Computed properties of Ru3Mo3Ni2 (P4mm)

This crystal was modelled from W3Mo3Ni2 (P4mm; itself made from Mo3Pt by substitution) by replacing W by Ru.

Our DFT code relaxed the cell in r2SCAN, with our DFT code's soft PAW datasets, plane waves to 500 eV, Gaussian smearing of 0.1 eV. A copy was also relaxed with the hybrid HSE06 (our DFT code), PBEsol (our DFT code) and the machine-learned potential MACE-MPA-0.

Computing times, on virtual CPUs of a shared AMD EPYC server
Method | k-points | One run
r2SCAN (our DFT code) | 9×9×5 | 55 s on 1 CPU
r2SCAN (VASP) | 9×9×5 | not given
PBEsol (our DFT code) | 9×9×5 | 45 s on 1 CPU
MS0 (VASP) | 9×9×5 | not given
r2SCAN (our DFT code, second run) | 9×9×5 | 37 s on 1 CPU
HSE06 (our DFT code) | 7×7×4 | 59 s on 4 CPUs
MACE-MPA-0 | n/a | under 1 s on 1 CPU
One run is the wall time to compute the 8-atom cell from scratch, at fixed geometry with those k-points, plus any analysis of its bands, orbitals and charges, which differs between methods.

The properties listed below are for a state with no moment on Ni. HSE06 tends to make a metal's bands too wide and its moments too large, so a GGA is often nearer to measurement. The density of states is a broadened average over interpolated bands, and can be 20% or more from the value at the Fermi level itself.

Property | r2SCAN | HSE06 | PBEsol | MACE-MPA-0
Formation energy (eV/atom) | 0.076 | 0.126 | 0.052 | 0.088
Volume per atom (Å³) | 13.58 | 13.40 | 13.37 | 13.84
Bulk modulus (GPa) | 269 | 276 | 279 | 277
Density of states at E_F (states/eV per atom) | 0.71 | 0.45 | 0.78 | n/a
Shear modulus (GPa) | 127 | 137 | 131 | 102
Debye temperature from elasticity (K) | 476 | 494 | 484 | 430
Highest phonon at Γ (cm⁻¹) | n/a | 256 | 242 | 219

It has no band gap in r2SCAN, and the states at the Fermi level are mainly Ru d and Mo d. It has none in HSE06 either.

At 0 K, PBEsol finds no imaginary vibration at the zone centre. In r2SCAN it is unstable against its elements.

The crystal is tetragonal (P4mm). Its primitive cell in fractional coordinates:
a, b, c = 3.768, 3.768, 7.651 Å; α, β, γ = 90°, 90°, 90°
Ni 0 0 0.984
Ni 0 0 0.5102
Mo 0 0.5 0.2432
Mo 0.5 0 0.2432
Mo 0.5 0.5 0.521
Ru 0.5 0.5 0.0031
Ru 0 0.5 0.7476
Ru 0.5 0 0.7476